Crystal record: Y2ZrTiO7 (Imma)

Y2ZrTiO7 was derived from Y2Ti2O7 (Fd-3m) by replacing 50% of the Ti by Zr in an ordered pattern.

HSE06: hybrid DFT, gave the structure
r2SCAN: meta-GGA DFT, relaxed for itself
SevenNet-l3i5: machine-learned potential, relaxed for itself

Computing times, on virtual CPUs of a shared AMD EPYC server
Method | k-points | One run
HSE06 | 3×3×3 | 79 s on 2 CPUs
r2SCAN | 4×4×4 | 57 s on 1 CPU
r2SCAN+D3(BJ) | 4×4×4 | 51 s on 1 CPU
DD-RSH-CAM | 2×2×2 | 1.8 min on 1 CPU
SevenNet-l3i5 | n/a | 1 s on 1 CPU
One run is the wall time to compute the 22-atom cell from scratch, at fixed geometry with those k-points, plus any analysis of its bands, orbitals and charges, which differs between methods. One run of DD-RSH-CAM leaves out the run for its permittivity. Semilocal runs correct the energies, forces and stresses of HSE06 for a coarse k-mesh, and a single run's time leaves them out.

A machine-learned potential finds that this structure, once disturbed, distorts and gains at least 8 meV per atom.

Orthorhombic, Imma (No. 74), with a = 7.255 Å, b = 7.269 Å, c = 10.277 Å
O 4e (0, 1/4, 0.6220), 16j (0.219, 0.048, 0.1253), 4e (0, 3/4, 0.0979), 4e (0, 1/4, 0.3146)
Ti 4c (1/4, 1/4, 1/4)
Zr 4a (0, 0, 0)
Y 4d (1/4, 1/4, 3/4), 4b (0, 0, 1/2)

Y has 8 O at 2.21 to 2.63 Å; Zr has 6 O at 2.07 to 2.08 Å; Ti has 6 O at 1.93 to 1.96 Å.

At 0 K, HSE06 finds it unstable, with imaginary vibration at the zone centre (down to 94i cm⁻¹).

Band gap (eV): HSE06 gives 4.63, r2SCAN gives 3.37
Formation energy (eV/atom): HSE06 gives −3.579, r2SCAN gives −3.720, SevenNet-l3i5 gives −3.365
Volume per atom (Å³): HSE06 gives 12.32, r2SCAN gives 12.41, SevenNet-l3i5 gives 12.79
Bulk modulus (GPa): SevenNet-l3i5 gives 175
Harmonic-mean electron mass (m_e): r2SCAN gives 1.297
Harmonic-mean hole mass (m_e): r2SCAN gives 1.16

The hybrid DD-RSH-CAM in a DFT program disagrees on the band gap, giving 5.83 eV.